Relaxed structures: InGa3TeSe3

One point defect at a time was put into strained InGa3TeSe3: Se vacancy (site 1 of 3); Se vacancy (site 2 of 3); Ga interstitial. The perfect cell has 32 atoms. Its lattice was held, and the atoms relaxed.

InGa3TeSe3 (P3m1), under -2.4% of biaxial strain in the (0001) plane (on the ordered crystal's own axes), relaxed in PBE+D3(BJ) (Quantum ESPRESSO):
{"group": "P3m1", "cell": {"a": 3.823, "c": 16.499}, "sites": [["Ga", "1b", "1/3", "2/3", 0.1785], ["Ga", "1b", "1/3", "2/3", 0.3265], ["Ga", "1c", "2/3", "1/3", 0.8265], ["In", "1c", "2/3", "1/3", 0.669], ["Se", "1b", "1/3", "2/3", 0.584], ["Se", "1c", "2/3", "1/3", 0.1083], ["Se", "1c", "2/3", "1/3", 0.396], ["Te", "1b", "1/3", "2/3", 0.9113]]}

A neutral Se vacancy (site 1 of 3) in InGa3TeSe3 (P3m1), under -2.4% of biaxial strain in the (0001) plane (on the ordered crystal's own axes), 32-atom cell, relaxed in PBE+D3(BJ) (Quantum ESPRESSO):
{"group": "P3m1", "cell": {"a": 7.646, "c": 16.499}, "sites": [["Ga", "1a", 0, 0, 0.8262], ["Ga", "1c", "2/3", "1/3", 0.1831], ["Ga", "1c", "2/3", "1/3", 0.3309], ["Ga", "3d", 0.0006, 0.5003, 0.8242], ["Ga", "3d", 0.1541, 0.3081, 0.3299], ["Ga", "3d", 0.1637, 0.3275, 0.1796], ["In", "1a", 0, 0, 0.6686], ["In", "3d", 0.0013, 0.5006, 0.6662], ["Se", "1a", 0, 0, 0.1047], ["Se", "1c", "2/3", "1/3", 0.5824], ["Se", "3d", 0.0029, 0.5015, 0.3967], ["Se", "3d", 0.1652, 0.3304, 0.5814], ["Se", "3d", 0.5006, 0.0013, 0.1118], ["Te", "1c", "2/3", "1/3", 0.9089], ["Te", "3d", 0.1673, 0.3347, 0.9099]]}

A neutral Se vacancy (site 2 of 3) in InGa3TeSe3 (P3m1), under -2.4% of biaxial strain in the (0001) plane (on the ordered crystal's own axes), 32-atom cell, relaxed in PBE+D3(BJ) (Quantum ESPRESSO):
{"group": "P3m1", "cell": {"a": 7.646, "c": 16.499}, "sites": [["Ga", "1a", 0, 0, 0.1793], ["Ga", "1a", 0, 0, 0.3272], ["Ga", "1b", "1/3", "2/3", 0.8235], ["Ga", "3d", 0.0003, 0.5001, 0.3291], ["Ga", "3d", 0.3235, 0.1617, 0.824], ["Ga", "3d", 0.5, 0.0001, 0.1807], ["In", "1b", "1/3", "2/3", 0.6664], ["In", "3d", 0.2909, 0.1454, 0.6639], ["Se", "1b", "1/3", "2/3", 0.1102], ["Se", "1b", "1/3", "2/3", 0.3986], ["Se", "3d", 0.3312, 0.1656, 0.3985], ["Se", "3d", 0.3344, 0.1672, 0.11], ["Se", "3d", 0.5028, 0.0055, 0.5851], ["Te", "1a", 0, 0, 0.917], ["Te", "3d", 0.5007, 0.0013, 0.9066]]}

A neutral Ga interstitial in InGa3TeSe3 (P3m1), under -2.4% of biaxial strain in the (0001) plane (on the ordered crystal's own axes), 32-atom cell, relaxed in PBE+D3(BJ) (Quantum ESPRESSO):
{"group": "P3m1", "cell": {"a": 7.646, "c": 16.499}, "sites": [["Ga", "1a", 0, 0, 0.1873], ["Ga", "1a", 0, 0, 0.3349], ["Ga", "1b", "1/3", "2/3", 0.8088], ["Ga", "1c", "2/3", "1/3", 0.0119], ["Ga", "3d", 0.0034, 0.5017, 0.3318], ["Ga", "3d", 0.0082, 0.5041, 0.1838], ["Ga", "3d", 0.3272, 0.1636, 0.8242], ["In", "1b", "1/3", "2/3", 0.6519], ["In", "3d", 0.331, 0.1655, 0.6659], ["Se", "1a", 0, 0, 0.5795], ["Se", "1b", "1/3", "2/3", 0.1081], ["Se", "1b", "1/3", "2/3", 0.403], ["Se", "3d", 0.3309, 0.1655, 0.1146], ["Se", "3d", 0.3351, 0.1676, 0.4007], ["Se", "3d", 0.505, 0.01, 0.5774], ["Te", "1a", 0, 0, 0.9141], ["Te", "3d", 0.0136, 0.5068, 0.905]]}
